Relaxed structures: MgCrO4

In MgCrO4, one O atom in 32 (site 3 of 5) was replaced by N or P. All runs used one cell of 48 atoms, in which the atoms and the lattice relaxed.

MgCrO4 (C2/m), relaxed in r2SCAN+rVV10:
{"group": "C2/m", "cell": {"a": 9.888, "b": 9.089, "c": 6.723, "beta": 104.02}, "sites": [["Cr", "4h", 0, 0.2549, 0.5], ["Cr", "4i", 0.2247, 0.5, 0.0894], ["Mg", "4g", 0, 0.1803, 0], ["Mg", "4i", 0.2043, 0, 0.3635], ["O", "4i", 0.1427, 0, 0.0372], ["O", "4i", 0.2128, 0, 0.6658], ["O", "8j", 0.044, 0.1552, 0.3161], ["O", "8j", 0.1336, 0.3532, 0.6047], ["O", "8j", 0.136, 0.3517, 0.023]]}

N substituting for O (site 3 of 5) in MgCrO4 (C2/m), 1 in 32, spin-polarized, relaxed in HSE06:
48
Lattice="-3.3539 -4.5563 -6.5546 3.3699 -4.6004 6.5771 -9.9428 0.0174 -0.0006" pbc="T T T"
O -11.927 -4.561 -6.304
Cr -6.236 -4.543 -5.973
O -3.469 -6.001 -4.471
O -3.405 -3.128 -4.464
O -6.024 -4.505 -4.39
Mg -11.87 -4.571 -4.156
O -10.384 -5.932 -3.913
O -10.263 -3.233 -3.937
Cr -9.137 -2.324 -3.277
Cr -9.199 -6.759 -3.222
O -7.959 -5.882 -2.7
O -7.995 -3.203 -2.595
Mg -6.392 -4.534 -2.396
O -2.302 -4.577 -2.153
O -4.906 -5.997 -2.087
O -4.872 -3.119 -2.088
O -9.862 -7.701 -2.013
Cr -2.074 -4.584 -0.572
O -6.297 -7.798 -0.161
O -1.291 -5.909 -0.151
O -6.326 -4.545 -0.248
O -1.31 -3.248 -0.151
O -6.257 -1.302 -0.117
Mg -9.915 -7.484 0.035
Mg -4.966 -6.232 -0.001
Mg -4.938 -2.902 -0.026
Mg -0.006 -1.654 -0.005
O -3.655 -7.834 0.15
O -8.601 -5.875 0.184
O -8.612 -3.22 0.17
O -3.626 -1.339 0.18
O -3.584 -4.599 0.253
Cr -7.829 -4.541 0.596
O -5.043 -6.028 2.095
N -5.042 -3.111 2.14
O -7.593 -4.526 2.18
Mg -3.504 -4.642 2.421
O -1.902 -5.936 2.619
O -1.97 -3.248 2.621
Cr -0.767 -6.821 3.297
Cr -0.827 -2.353 3.278
O 0.319 -3.242 3.936
O 0.366 -5.923 3.963
Mg 1.935 -4.566 4.184
O -3.886 -4.658 4.422
O -6.51 -6.015 4.478
Cr -3.686 -4.601 6.004
O 1.999 -4.59 6.336

N substituting for O (site 3 of 5) in MgCrO4 (C2/m), 1 in 32, spin-polarized, relaxed in PBEsol:
48
Lattice="-3.3418 -4.5506 -6.5475 3.3576 -4.6015 6.5747 -9.9435 0.0173 0.0181" pbc="T T T"
O -11.93 -4.562 -6.281
Cr -6.219 -4.536 -5.966
O -3.469 -5.977 -4.48
O -3.381 -3.13 -4.461
O -6.004 -4.462 -4.365
Mg -11.86 -4.572 -4.135
O -10.394 -5.943 -3.915
O -10.265 -3.247 -3.928
Cr -9.134 -2.315 -3.258
Cr -9.185 -6.767 -3.212
O -7.934 -5.863 -2.687
O -7.979 -3.197 -2.556
Mg -6.393 -4.524 -2.381
O -2.308 -4.585 -2.159
O -4.91 -5.977 -2.07
O -4.869 -3.123 -2.061
O -9.848 -7.709 -1.98
Cr -2.079 -4.593 -0.559
O -6.312 -4.541 -0.237
O -6.315 -7.761 -0.143
O -1.297 -5.94 -0.127
O -1.301 -3.243 -0.128
O -6.236 -1.301 -0.069
Mg -4.971 -6.228 0.007
Mg -4.937 -2.907 0
Mg -0.012 -1.652 -0.009
O -3.68 -7.833 0.121
Mg -9.908 -7.481 0.062
O -8.612 -5.874 0.183
O -8.606 -3.185 0.176
O -3.609 -1.376 0.203
O -3.599 -4.602 0.264
Cr -7.823 -4.529 0.606
O -5.048 -6.019 2.094
O -7.581 -4.524 2.209
N -5.054 -3.141 2.151
Mg -3.509 -4.641 2.428
O -1.918 -5.932 2.612
O -1.993 -3.251 2.61
Cr -0.77 -6.823 3.308
Cr -0.837 -2.342 3.276
O 0.329 -3.236 3.943
O 0.37 -5.909 3.99
Mg 1.923 -4.554 4.184
O -3.902 -4.686 4.422
O -6.534 -6.002 4.501
Cr -3.703 -4.603 6.022
O 1.999 -4.584 6.335

N substituting for O (site 3 of 5) in MgCrO4 (C2/m), 1 in 32, spin-polarized, relaxed in r2SCAN:
48
Lattice="-3.3291 -4.5417 -6.5341 3.3464 -4.5952 6.5624 -9.9347 0.0189 0.0318" pbc="T T T"
O -11.905 -4.552 -6.257
Cr -6.205 -4.531 -5.944
O -3.463 -5.967 -4.469
O -3.373 -3.122 -4.451
O -5.989 -4.457 -4.347
Mg -11.844 -4.561 -4.114
O -10.394 -5.942 -3.882
O -10.243 -3.246 -3.911
Cr -9.177 -6.751 -3.186
Cr -9.118 -2.312 -3.242
O -7.936 -5.849 -2.663
O -7.957 -3.18 -2.539
Mg -6.384 -4.517 -2.367
O -2.31 -4.567 -2.159
O -4.898 -5.967 -2.06
O -4.862 -3.113 -2.054
O -9.829 -7.696 -1.959
Cr -2.075 -4.586 -0.564
O -6.32 -7.734 -0.152
O -6.311 -4.531 -0.225
O -1.301 -5.937 -0.145
O -1.294 -3.243 -0.131
O -6.222 -1.287 -0.062
Mg -4.965 -6.218 0.014
Mg -4.932 -2.898 0
Mg -0.012 -1.65 -0.009
O -3.682 -7.827 0.135
Mg -9.899 -7.465 0.078
O -8.607 -5.858 0.208
O -8.592 -3.172 0.201
O -3.595 -1.382 0.213
O -3.59 -4.595 0.265
Cr -7.816 -4.517 0.625
O -5.047 -6.013 2.098
N -5.045 -3.131 2.149
O -7.569 -4.512 2.224
Mg -3.507 -4.637 2.429
O -1.922 -5.927 2.606
O -1.995 -3.247 2.616
Cr -0.774 -6.811 3.303
Cr -0.838 -2.339 3.275
O 0.332 -3.224 3.938
O 0.364 -5.899 3.983
Mg 1.918 -4.549 4.179
O -3.908 -4.686 4.417
O -6.533 -5.998 4.503
Cr -3.707 -4.592 6.014
O 1.985 -4.576 6.326

N substituting for O (site 3 of 5) in MgCrO4 (C2/m), 1 in 32, spin-polarized, relaxed in r2SCAN+rVV10:
48
Lattice="-3.3044 -4.5152 -6.4961 3.3227 -4.5829 6.5337 -9.8904 0.0201 0.0457" pbc="T T T"
O -11.843 -4.536 -6.206
Cr -6.171 -4.524 -5.903
O -3.47 -5.915 -4.449
O -3.32 -3.085 -4.418
O -5.953 -4.378 -4.312
Mg -11.784 -4.545 -4.078
O -10.157 -3.276 -3.895
O -10.385 -5.962 -3.838
Cr -9.135 -6.728 -3.153
Cr -9.069 -2.31 -3.212
O -7.902 -5.8 -2.657
O -7.904 -3.149 -2.483
Mg -6.351 -4.489 -2.34
O -2.3 -4.506 -2.147
O -4.868 -5.92 -2.034
O -4.842 -3.084 -2.031
Cr -2.065 -4.591 -0.554
O -6.36 -7.627 -0.188
O -1.35 -5.988 -0.181
O -6.28 -4.508 -0.21
O -1.229 -3.297 -0.078
Mg -4.944 -6.194 0.025
Mg -4.911 -2.881 0.012
Mg -0.023 -1.644 -0.013
O -6.125 -1.204 -0.002
O -3.735 -7.868 0.103
Mg -9.844 -7.433 0.106
O -8.626 -5.767 0.182
O -3.576 -4.577 0.274
O -8.5 -3.083 0.251
O -3.512 -1.451 0.271
Cr -7.783 -4.472 0.638
O -5.025 -5.999 2.097
N -5.026 -3.131 2.147
O -7.534 -4.524 2.235
Mg -3.495 -4.623 2.426
O -1.933 -5.923 2.565
O -1.976 -3.259 2.636
Cr -0.78 -6.775 3.294
Cr -0.83 -2.321 3.269
O 0.373 -3.164 3.928
O 0.321 -5.829 3.986
Mg 1.905 -4.525 4.167
O -3.899 -4.729 4.406
O -6.543 -5.998 4.493
O -6.439 -3.17 4.578
Cr -3.698 -4.56 5.996
O 1.968 -4.553 6.299

P substituting for O (site 3 of 5) in MgCrO4 (C2/m), 1 in 32, spin-polarized, relaxed in HSE06:
48
Lattice="-3.3625 -4.4565 -6.927 3.4486 -4.4704 6.8929 -10.0912 0.0955 0.0092" pbc="T T T"
O -12.023 -4.39 -6.6
Cr -6.358 -4.426 -6.312
O -6.198 -4.378 -4.724
O -3.395 -3.15 -4.679
Mg -11.897 -4.344 -4.343
O -10.448 -5.671 -4.132
O -10.427 -2.832 -4.126
Cr -4.04 -2.24 -3.469
Cr -9.399 -6.425 -3.154
O -7.933 -2.846 -2.883
O -7.883 -5.926 -2.832
Mg -6.54 -4.436 -2.691
O -4.864 -5.839 -2.446
O -2.142 -4.503 -2.287
O -4.899 -3.073 -2.33
O -10.209 -7.335 -1.94
Cr -2.11 -4.444 -0.677
O -6.431 -4.494 -0.564
Mg -4.972 -6.047 -0.444
Mg -5.021 -2.884 -0.28
O -1.44 -3.073 -0.201
O -1.322 -5.702 -0.084
O -3.698 -4.491 -0.062
O -6.38 -1.298 -0.073
O -6.234 -7.575 0.034
Mg -0.014 -7.322 0.04
O -8.777 -3.096 -0.011
Mg -0.003 -1.624 -0.038
O -3.631 -7.558 0.063
O -3.768 -1.295 0.163
O -8.657 -5.85 0.293
Cr -7.96 -4.417 0.354
O -7.344 -4.161 2.075
P -5.834 -3.633 2.148
O -0.004 -1.442 2.152
O -5.079 -5.018 2.574
O -2.004 -3.094 2.606
O -1.652 -5.73 2.736
Mg -3.174 -4.593 3.033
Cr -0.787 -2.306 3.306
Cr -5.823 -6.524 3.556
O 0.261 -3.29 3.998
O 0.58 -5.902 4.137
Mg 1.985 -4.446 4.572
O -6.605 -5.704 4.843
O -3.791 -4.326 4.862
Cr -3.684 -4.407 6.462
O 1.997 -4.493 6.768

P substituting for O (site 3 of 5) in MgCrO4 (C2/m), 1 in 32, spin-polarized, relaxed in PBEsol:
48
Lattice="-3.4055 -4.4647 -6.7732 3.4601 -4.475 6.7534 -10.1337 0.0597 -0.0103" pbc="T T T"
O -12.116 -4.413 -6.562
Cr -6.397 -4.428 -6.151
O -6.178 -4.432 -4.553
O -3.424 -3.187 -4.596
Mg -11.98 -4.405 -4.295
O -10.453 -5.676 -4.065
O -10.529 -2.917 -4.071
Cr -4.069 -2.258 -3.366
Cr -9.442 -6.472 -3.062
O -8.02 -2.964 -2.833
O -7.927 -5.964 -2.719
Mg -6.552 -4.465 -2.57
O -4.896 -5.839 -2.318
O -2.261 -4.57 -2.216
O -4.937 -3.118 -2.223
O -10.318 -7.34 -1.89
Cr -2.124 -4.446 -0.6
O -6.455 -4.521 -0.468
Mg -5.011 -6.053 -0.31
O -1.434 -3.038 -0.219
Mg -5.051 -2.863 -0.227
O -6.444 -1.355 -0.173
O -6.29 -7.616 -0.088
O -8.862 -3.143 -0.052
O -1.278 -5.689 -0.012
Mg -10.128 -1.536 -0.044
Mg -0.026 -7.354 0.109
O -3.661 -7.509 0.168
O -3.676 -4.484 0.2
O -3.817 -1.281 0.169
O -8.702 -5.915 0.298
Cr -8.032 -4.455 0.378
O -7.46 -4.147 2.115
P -5.909 -3.679 2.13
O 0.047 -1.433 2.089
O -5.193 -5.141 2.402
O -2.016 -3.052 2.501
Mg -3.224 -4.593 2.576
O -1.667 -5.729 2.69
Cr -0.785 -2.3 3.251
Cr -5.875 -6.604 3.441
O 0.256 -3.329 3.938
O 0.605 -5.941 4.102
Mg 1.96 -4.443 4.399
O -3.808 -4.387 4.544
O -6.624 -5.695 4.692
Cr -3.716 -4.445 6.168
O 2 -4.495 6.603

P substituting for O (site 3 of 5) in MgCrO4 (C2/m), 1 in 32, spin-polarized, relaxed in r2SCAN:
48
Lattice="-3.3886 -4.46 -6.7645 3.4458 -4.4664 6.7408 -10.1189 0.0625 0.0057" pbc="T T T"
O -12.084 -4.407 -6.538
Cr -6.375 -4.418 -6.13
O -3.422 -3.18 -4.583
O -6.144 -4.438 -4.537
Mg -11.945 -4.401 -4.279
O -10.442 -5.674 -4.079
O -10.519 -2.902 -4.058
Cr -4.045 -2.256 -3.35
Cr -9.424 -6.433 -3.046
O -7.979 -2.945 -2.833
O -7.903 -5.95 -2.68
Mg -6.548 -4.46 -2.561
O -4.876 -5.846 -2.314
O -2.241 -4.578 -2.211
O -4.902 -3.116 -2.211
O -10.328 -7.308 -1.872
Cr -2.115 -4.428 -0.599
O -6.445 -4.518 -0.473
Mg -5.006 -6.046 -0.303
O -1.456 -3.005 -0.238
Mg -5.051 -2.864 -0.208
O -6.45 -1.369 -0.197
O -6.263 -7.625 -0.08
O -1.253 -5.641 0.018
O -8.866 -3.156 -0.042
Mg -10.109 -1.533 -0.042
Mg -0.027 -7.333 0.084
O -3.636 -7.478 0.194
O -3.667 -4.478 0.191
O -3.827 -1.261 0.176
O -8.666 -5.928 0.336
Cr -8.021 -4.458 0.387
O -7.449 -4.138 2.127
P -5.907 -3.665 2.146
O 0.034 -1.44 2.091
O -5.188 -5.12 2.398
O -2.035 -3.042 2.492
Mg -3.227 -4.593 2.587
O -1.653 -5.706 2.72
Cr -0.8 -2.305 3.241
Cr -5.869 -6.596 3.442
O 0.226 -3.348 3.917
O 0.617 -5.945 4.097
Mg 1.977 -4.425 4.383
O -3.815 -4.364 4.542
O -6.615 -5.684 4.697
Cr -3.722 -4.44 6.161
O 1.982 -4.489 6.6

P substituting for O (site 3 of 5) in MgCrO4 (C2/m), 1 in 32, spin-polarized, relaxed in r2SCAN+rVV10:
48
Lattice="-3.3815 -4.4391 -6.7024 3.4267 -4.4476 6.686 -10.0769 0.0489 0.004" pbc="T T T"
O -12.047 -4.392 -6.497
Cr -6.353 -4.385 -6.058
O -6.097 -4.468 -4.473
O -3.425 -3.187 -4.545
Mg -11.897 -4.408 -4.258
O -10.363 -5.645 -4.085
O -10.497 -2.902 -4.026
Cr -4.02 -2.255 -3.306
Cr -9.387 -6.397 -3.003
O -7.94 -2.951 -2.821
O -7.87 -5.934 -2.604
Mg -6.517 -4.448 -2.513
O -4.857 -5.829 -2.265
O -2.235 -4.595 -2.192
O -4.877 -3.12 -2.174
O -10.339 -7.247 -1.853
Cr -2.103 -4.395 -0.588
O -6.424 -4.506 -0.44
Mg -5.001 -6.022 -0.253
O -1.48 -2.948 -0.271
Mg -5.03 -2.846 -0.188
O -6.465 -1.412 -0.249
O -6.219 -7.635 -0.088
O -8.877 -3.19 -0.068
Mg -10.065 -1.533 -0.046
Mg -0.041 -7.297 0.094
O -1.21 -5.566 0.061
O -3.645 -4.452 0.229
O -3.851 -1.211 0.155
O -3.601 -7.39 0.28
O -8.611 -5.952 0.368
Cr -8.009 -4.465 0.396
O -7.444 -4.104 2.129
P -5.894 -3.651 2.137
O 0.051 -1.456 2.074
O -5.194 -5.126 2.342
Mg -3.224 -4.588 2.487
O -2.055 -3.011 2.453
O -1.634 -5.664 2.725
Cr -0.81 -2.308 3.217
Cr -5.851 -6.586 3.402
O 0.187 -3.38 3.892
O 0.644 -5.955 4.08
Mg 1.959 -4.4 4.333
O -3.815 -4.343 4.456
O -6.575 -5.647 4.649
Cr -3.718 -4.442 6.072
O 1.965 -4.466 6.539
